PdInSb (Fmmm)

PdInSb was modelled from AgInSb (Fmmm; itself made from AgIn2 by substitution) by replacing Ag by Pd.

Method
Our DFT code relaxed the cell in PBEsol, with our DFT code's soft PAW datasets, plane waves to 420 eV, Gaussian smearing of 0.1 eV. A copy was also relaxed with the machine-learned potential MACE-MPA-0.

Computing times, on virtual CPUs of a shared AMD EPYC server
Method | k-points | One run
PBEsol (our DFT code) | 9×9×9 | 61 s on 1 CPU
r2SCAN (our DFT code) | 9×9×9 | 41 s on 1 CPU
HSE06 (our DFT code) | 7×7×7 | 56 s on 6 CPUs
MACE-MPA-0 | n/a | under 1 s on 1 CPU
PBEsol+DMFT (w2dynamics) | 8×8×8 | not given
One run is the wall time to compute the 6-atom cell from scratch, at fixed geometry with those k-points, plus any analysis of its bands, orbitals and charges, which differs between methods. DMFT's k-points and times are for primitive cells, which can have fewer atoms, and one run covers its bands and all the iterations of its loop.

PBEsol: This metal's shear constants change too much with the k-mesh or smearing to give. The plasma energy is the unscreened one, from the bands' slopes on the Fermi surface, which was sampled on a fine grid of its own, and not on the k-mesh. It is not the plasmon's energy, which is shifted by transitions between bands. Among metals that have been measured, Drude fits to optical data mostly come within 10% of such values for simple and noble metals. They are up to about 40% lower for transition metals and their compounds, and lower still for strongly correlated ones. The mean over directions is a root mean square. The product ρλ of resistivity and mean free path follows from the Fermi surface alone, which was sampled on a fine grid of its own, and not on the k-mesh. It assumes one mean free path λ for all electrons, and gives neither ρ nor λ by itself. The smaller it is, the less resistivity a thin film's or wire's surfaces add. As a guide to real films it is rough: among metals that have been measured, fits to resistivity against thickness match it for some, and are larger for most, at times tenfold. The mean over directions is a harmonic one.

Structure
{"space_group": "Fmmm (No. 69)", "abc_angstrom": [5.715, 9.201, 9.403], "angles": [90, 90, 90], "sites": [["Pd", "8f", 0.25, 0.25, 0.25], ["In", "8h", 0, 0.3399, 0], ["Sb", "8i", 0, 0, 0.1618]]}

Stability
At 0 K, PBEsol finds no imaginary vibration in a supercell of 48 atoms.

Properties
Method | Formation energy (eV/atom) | Volume per atom (Å³) | Drude plasma energy (mean over directions), in eV | Resistivity times mean free path, ρλ (mean over directions), in 10⁻¹⁶ Ω m²
PBEsol | −0.331 | 20.60 | 5.84 | 12.7
MACE-MPA-0 | −0.304 | 21.76 | n/a | n/a

It has no band gap in PBEsol. It has none in HSE06 either. VdW-DF2 in the program VASP has no result, as it relaxes the parent to another structure. Dynamical mean-field theory (PBEsol+DMFT in w2dynamics; U = 5.1 eV and J = 0.7 eV on Pd d; a static U of 2 eV on Sb p) describes the paramagnet at 600 K. Such results depend on U and J, and some true Mott insulators stay metals. The paramagnet is a Fermi liquid. It has a mass enhancement of 1.0 and no large unscreened d moment.